Relaxed structures: PtGe

Shear strain was applied to PtGe between [001] and [010]. The strain is the decrease of the right angle between them, in hundredths of a radian. Only the atoms relaxed in the strained cells.

PtGe (Pnma), relaxed in LDA (VASP):
{"group": "Pnma", "cell": {"a": 5.714, "b": 3.682, "c": 6.058}, "sites": [["Ge", "4c", 0.1853, 0.25, 0.4119], ["Pt", "4c", 0.0012, 0.25, 0.8086]]}

PtGe (Pnma), +2.25% shear strain between [001] and [010], relaxed in LDA (VASP):
{"group": "P2_1/c", "cell": {"a": 3.682, "b": 5.714, "c": 7.019, "beta": 120.35}, "sites": [["Ge", "4e", 0.3432, 0.6854, 0.0881], ["Pt", "4e", 0.0601, 0.0013, 0.8086]]}

PtGe (Pnma), +4.5% shear strain between [001] and [010], relaxed in LDA (VASP):
{"group": "P2_1/c", "cell": {"a": 3.683, "b": 5.714, "c": 6.948, "beta": 119.4}, "sites": [["Ge", "4e", 0.348, 0.6857, 0.088], ["Pt", "4e", 0.0613, 0.0014, 0.8084]]}

PtGe (Pnma), +6.75% shear strain between [001] and [010], relaxed in LDA (VASP):
{"group": "P2_1/c", "cell": {"a": 3.684, "b": 5.714, "c": 6.878, "beta": 118.44}, "sites": [["Ge", "4e", 0.3526, 0.6863, 0.0878], ["Pt", "4e", 0.0619, 0.0016, 0.8079]]}
